Relaxed structures: In2AlGaSb4

In In2AlGaSb4, one In atom in 8 (site 1 of 2) was replaced by Si or Hg. All runs used one cell of 32 atoms, in which the atoms and the lattice relaxed.

Si substituting for In (site 1 of 2) in In2AlGaSb4 (R3m), 1 in 8, relaxed in PBE (VASP):
{"group": "R3m", "cell": {"a": 9.078, "c": 44.337}, "sites": [["Al", "3a", 0, 0, 0.7501], ["Al", "9b", 0.0005, 0.5002, 0.749], ["Ga", "3a", 0, 0, 0.249], ["Ga", "9b", 0.1689, 0.3378, 0.5834], ["In", "3a", 0, 0, 0.5009], ["In", "9b", 0.0028, 0.5014, 0.0006], ["In", "9b", 0.167, 0.334, 0.8335], ["Sb", "3a", 0, 0, 0.0608], ["Sb", "3a", 0, 0, 0.3097], ["Sb", "3a", 0, 0, 0.5666], ["Sb", "3a", 0, 0, 0.8105], ["Sb", "9b", 0.0001, 0.5001, 0.5646], ["Sb", "9b", 0.0009, 0.5004, 0.8098], ["Sb", "9b", 0.1669, 0.3338, 0.3982], ["Sb", "9b", 0.1745, 0.3489, 0.645], ["Si", "3a", 0, 0, 0.9997]]}

Hg substituting for In (site 1 of 2) in In2AlGaSb4 (R3m), 1 in 8, relaxed in PBE (VASP):
{"group": "R3m", "cell": {"a": 9.062, "c": 44.73}, "sites": [["Al", "3a", 0, 0, 0.2504], ["Al", "9b", 0.167, 0.334, 0.5834], ["Ga", "3a", 0, 0, 0.7501], ["Ga", "9b", 0.1669, 0.3338, 0.0832], ["Hg", "3a", 0, 0, 0.997], ["In", "3a", 0, 0, 0.4992], ["In", "9b", 0.0002, 0.5001, 0.4997], ["In", "9b", 0.0033, 0.5017, 0], ["Sb", "3a", 0, 0, 0.1901], ["Sb", "3a", 0, 0, 0.4355], ["Sb", "3a", 0, 0, 0.6898], ["Sb", "3a", 0, 0, 0.9348], ["Sb", "9b", 0.0012, 0.5006, 0.1899], ["Sb", "9b", 0.0069, 0.5035, 0.69], ["Sb", "9b", 0.1668, 0.3335, 0.769], ["Sb", "9b", 0.1668, 0.3336, 0.2691]]}
